Computed properties of BaSr2H3O3Br3 (R3)

This crystal was derived from SrHOBr (P3m1) by replacing 33.3% of the Sr by Ba in an ordered pattern.

How was it computed?
The geometry is from r2SCAN (our DFT code, 500 eV cutoff) under symmetry constraints. Single-point runs followed with the hybrid HSE06 (our DFT code). Values from PBEsol (our DFT code) follow a separate relaxation.

Computing times, on virtual CPUs of a shared AMD EPYC server
Method | k-points | One run
r2SCAN (our DFT code) | 5×5×5 | 56 s on 1 CPU
PBEsol (our DFT code) | 5×5×5 | 39 s on 1 CPU
r2SCAN+D4 (our DFT code) | 5×5×5 | 48 s on 1 CPU
TASK (VASP) | 5×5×5 | not given
DSH (VASP) | 3×3×3 | not given
HSE06 (our DFT code) | 3×3×3 | 48 s on 1 CPU
HSE06+BSE (VASP) | 4×4×4 | not given
One run is the wall time to compute the 12-atom cell from scratch, at fixed geometry with those k-points, plus any analysis of its bands, orbitals and charges, which differs between methods. One run of DSH (VASP) leaves out the run for its permittivity. The time of a method with +BSE in its name includes its semilocal bands and screening, but not the run whose gap it borrows.

The formation energy's elemental references include the Br2 molecule.

Where are the atoms?
The crystal is trigonal (R3). Its primitive cell in fractional coordinates:
a, b, c = 6.73, 6.73, 6.73 Å; α, β, γ = 66.46°, 66.46°, 66.46°
H 0.0912 0.479 0.7355
H 0.479 0.7355 0.0912
H 0.7355 0.0912 0.479
O 0.037 0.4003 0.6839
O 0.4003 0.6839 0.037
O 0.6839 0.037 0.4003
Br 0.5316 0.193 0.8771
Br 0.8771 0.5316 0.193
Br 0.193 0.8771 0.5316
Ba 0.0259 0.0259 0.0259
Sr 0.333 0.333 0.333
Sr 0.6577 0.6577 0.6577

What does the calculation predict?
Property | Method and value
Band gap (eV) | r2SCAN gives 4.97, HSE06 gives 5.58, PBEsol gives 4.20
Formation energy (eV/atom) | r2SCAN gives −2.240, PBEsol gives −2.099
Volume per atom (Å³) | r2SCAN gives 20.46, PBEsol gives 19.76
Mean static permittivity | r2SCAN gives 8.1, PBEsol gives 9.1

In r2SCAN the gap is direct in this ordered cell; the valence edge is mainly Br p and O p. The hybrid DSH in the program VASP disagrees on the band gap, giving 7.26 eV. TASK in the program VASP disagrees on the band gap, giving 7.07 eV. Excitons were added by the Bethe-Salpeter equation (HSE06+BSE, in VASP), on PBEsol bands moved rigidly to the gap of HSE06. The equation's k-mesh and limited bands can put its refractive index 5% off, or 10% near the absorption edge. HSE06's gap is often 1 to 3 eV too narrow in a wide-gap crystal, and about 1 eV in a thin film, which puts the excitons too low by as much, and an index up to 15% too high. In HSE06+BSE, the mean refractive index at 589 nm is 1.91.

What is known of its stability?
At 0 K, r2SCAN finds no imaginary vibration at the zone centre.